Relaxed structures: Zr2TiPdSi4

A uniaxial stress strained Zr2TiPdSi4 along [001]. Positive strain is tensile. Indices refer to the conventional cell of the ordered crystal (Pm). The atoms and the rest of the lattice relaxed, so that the only stress is the imposed one.

Zr2TiPdSi4 (Pm), +1.5% uniaxial strain along [001], relaxed in r2SCAN (VASP):
{"group": "Pm", "cell": {"a": 5.283, "b": 3.711, "c": 6.696, "beta": 95.88}, "sites": [["Pd", "1a", 0.684, 0, 0.6423], ["Si", "1a", 0.1796, 0, 0.5912], ["Si", "1a", 0.3443, 0, 0.0444], ["Si", "1b", 0.5885, 0.5, 0.9053], ["Si", "1b", 0.8817, 0.5, 0.4645], ["Ti", "1b", 0.0849, 0.5, 0.8447], ["Zr", "1a", 0.868, 0, 0.1615], ["Zr", "1b", 0.3689, 0.5, 0.3462]]}

Zr2TiPdSi4 (Pm), +1.5% uniaxial strain along [001], relaxed in PBEsol (Quantum ESPRESSO):
{"group": "Pm", "cell": {"a": 5.285, "b": 3.701, "c": 6.551, "beta": 97.18}, "sites": [["Pd", "1a", 0.6925, 0, 0.6447], ["Si", "1a", 0.1966, 0, 0.6028], ["Si", "1a", 0.3382, 0, 0.0451], ["Si", "1b", 0.5779, 0.5, 0.892], ["Si", "1b", 0.8874, 0.5, 0.4614], ["Ti", "1b", 0.0759, 0.5, 0.8473], ["Zr", "1a", 0.8606, 0, 0.1561], ["Zr", "1b", 0.3708, 0.5, 0.3506]]}

Zr2TiPdSi4 (Pm), +3% uniaxial strain along [001], relaxed in r2SCAN (VASP):
{"group": "Pm", "cell": {"a": 5.269, "b": 3.689, "c": 6.795, "beta": 95.93}, "sites": [["Pd", "1a", 0.6814, 0, 0.6394], ["Si", "1a", 0.1793, 0, 0.5905], ["Si", "1a", 0.3448, 0, 0.0452], ["Si", "1b", 0.5895, 0.5, 0.9073], ["Si", "1b", 0.8817, 0.5, 0.4648], ["Ti", "1b", 0.0853, 0.5, 0.8443], ["Zr", "1a", 0.8693, 0, 0.1631], ["Zr", "1b", 0.3688, 0.5, 0.3454]]}

Zr2TiPdSi4 (Pm), +3% uniaxial strain along [001], relaxed in PBEsol (Quantum ESPRESSO):
{"group": "Pm", "cell": {"a": 5.275, "b": 3.674, "c": 6.648, "beta": 97.39}, "sites": [["Pd", "1a", 0.6904, 0, 0.6433], ["Si", "1a", 0.1965, 0, 0.6029], ["Si", "1a", 0.339, 0, 0.0461], ["Si", "1b", 0.5779, 0.5, 0.8928], ["Si", "1b", 0.8878, 0.5, 0.4613], ["Ti", "1b", 0.0756, 0.5, 0.8468], ["Zr", "1a", 0.862, 0, 0.1566], ["Zr", "1b", 0.3707, 0.5, 0.3503]]}

Zr2TiPdSi4 (Pm), +4.5% uniaxial strain along [001], relaxed in r2SCAN (VASP):
{"group": "Pm", "cell": {"a": 5.254, "b": 3.668, "c": 6.894, "beta": 95.92}, "sites": [["Pd", "1a", 0.6789, 0, 0.636], ["Si", "1a", 0.179, 0, 0.5898], ["Si", "1a", 0.3451, 0, 0.0457], ["Si", "1b", 0.5907, 0.5, 0.9097], ["Si", "1b", 0.8816, 0.5, 0.4653], ["Ti", "1b", 0.0856, 0.5, 0.844], ["Zr", "1a", 0.8704, 0, 0.165], ["Zr", "1b", 0.3685, 0.5, 0.3444]]}

Zr2TiPdSi4 (Pm), +4.5% uniaxial strain along [001], relaxed in PBEsol (Quantum ESPRESSO):
{"group": "Pm", "cell": {"a": 5.267, "b": 3.647, "c": 6.744, "beta": 97.6}, "sites": [["Pd", "1a", 0.6886, 0, 0.6415], ["Si", "1a", 0.1969, 0, 0.6032], ["Si", "1a", 0.3397, 0, 0.0471], ["Si", "1b", 0.5777, 0.5, 0.8933], ["Si", "1b", 0.8882, 0.5, 0.4612], ["Ti", "1b", 0.0751, 0.5, 0.8464], ["Zr", "1a", 0.8632, 0, 0.1571], ["Zr", "1b", 0.3706, 0.5, 0.3501]]}

Zr2TiPdSi4 (Pm), +4.5% uniaxial strain along [001], other dimensions held, relaxed in r2SCAN (VASP):
{"group": "Pm", "cell": {"a": 5.301, "b": 3.734, "c": 6.894, "beta": 96.15}, "sites": [["Pd", "1a", 0.6824, 0, 0.6346], ["Si", "1a", 0.1773, 0, 0.5891], ["Si", "1a", 0.3449, 0, 0.047], ["Si", "1b", 0.5908, 0.5, 0.9094], ["Si", "1b", 0.8804, 0.5, 0.465], ["Ti", "1b", 0.0871, 0.5, 0.8439], ["Zr", "1a", 0.8698, 0, 0.165], ["Zr", "1b", 0.3674, 0.5, 0.346]]}

Zr2TiPdSi4 (Pm), +4.5% uniaxial strain along [001], other dimensions held, relaxed in PBEsol (Quantum ESPRESSO):
{"group": "Pm", "cell": {"a": 5.299, "b": 3.729, "c": 6.744, "beta": 97.27}, "sites": [["Pd", "1a", 0.6896, 0, 0.6414], ["Si", "1a", 0.1928, 0, 0.5996], ["Si", "1a", 0.3397, 0, 0.0474], ["Si", "1b", 0.5819, 0.5, 0.895], ["Si", "1b", 0.8848, 0.5, 0.462], ["Ti", "1b", 0.0792, 0.5, 0.8457], ["Zr", "1a", 0.8631, 0, 0.1587], ["Zr", "1b", 0.3689, 0.5, 0.3501]]}
